Relaxed structures: CsCu4S3

The amount of Cl in CsCu4S3 was varied, by putting it in place of one S atom (8-fold site) in cells of 32 and 16 atoms. In each cell the atoms and the lattice relaxed.

Cl substituting for S (8-fold site) in CsCu4S3 (P4/mmm), 8.33% Cl, relaxed in r2SCAN (VASP):
{"group": "I-4m2", "cell": {"a": 7.932, "c": 19.692}, "sites": [["Cl", "2c", 0, 0.5, 0.25], ["Cs", "2a", 0, 0, 0], ["Cs", "2b", 0, 0, 0.5], ["Cs", "4f", 0, 0.5, 0.0024], ["Cu", "8i", 0, 0.2099, 0.3343], ["Cu", "8i", 0, 0.2144, 0.1662], ["Cu", "8i", 0, 0.2549, 0.8231], ["Cu", "8i", 0, 0.2589, 0.6762], ["S", "2d", 0, 0.5, 0.75], ["S", "4e", 0, 0, 0.2498], ["S", "16j", 0.2489, 0.2511, 0.6147]]}

Cl substituting for S (8-fold site) in CsCu4S3 (P4/mmm), 8.33% Cl, relaxed in PBEsol (VASP):
{"group": "I-4m2", "cell": {"a": 7.831, "c": 19.383}, "sites": [["Cl", "2c", 0, 0.5, 0.25], ["Cs", "2a", 0, 0, 0], ["Cs", "2b", 0, 0, 0.5], ["Cs", "4f", 0, 0.5, 0.0021], ["Cu", "8i", 0, 0.2103, 0.335], ["Cu", "8i", 0, 0.2173, 0.1663], ["Cu", "8i", 0, 0.2544, 0.8236], ["Cu", "8i", 0, 0.2582, 0.6758], ["S", "2d", 0, 0.5, 0.75], ["S", "4e", 0, 0, 0.2497], ["S", "16j", 0.2485, 0.2511, 0.8874]]}

Cl substituting for S (8-fold site) in CsCu4S3 (P4/mmm), 16.7% Cl, relaxed in r2SCAN (VASP):
{"group": "I4/mmm", "cell": {"a": 5.642, "c": 19.895}, "sites": [["Cl", "2a", 0, 0, 0], ["Cs", "4e", 0, 0, 0.2449], ["Cu", "16m", 0.2238, 0.2238, 0.4167], ["S", "2b", 0, 0, 0.5], ["S", "8g", 0, 0.5, 0.1367]]}

Cl substituting for S (8-fold site) in CsCu4S3 (P4/mmm), 16.7% Cl, relaxed in PBEsol (VASP):
{"group": "I4/mmm", "cell": {"a": 5.561, "c": 19.586}, "sites": [["Cl", "2a", 0, 0, 0], ["Cs", "4e", 0, 0, 0.2452], ["Cu", "16m", 0.2268, 0.2268, 0.4169], ["S", "2b", 0, 0, 0.5], ["S", "8g", 0, 0.5, 0.1385]]}
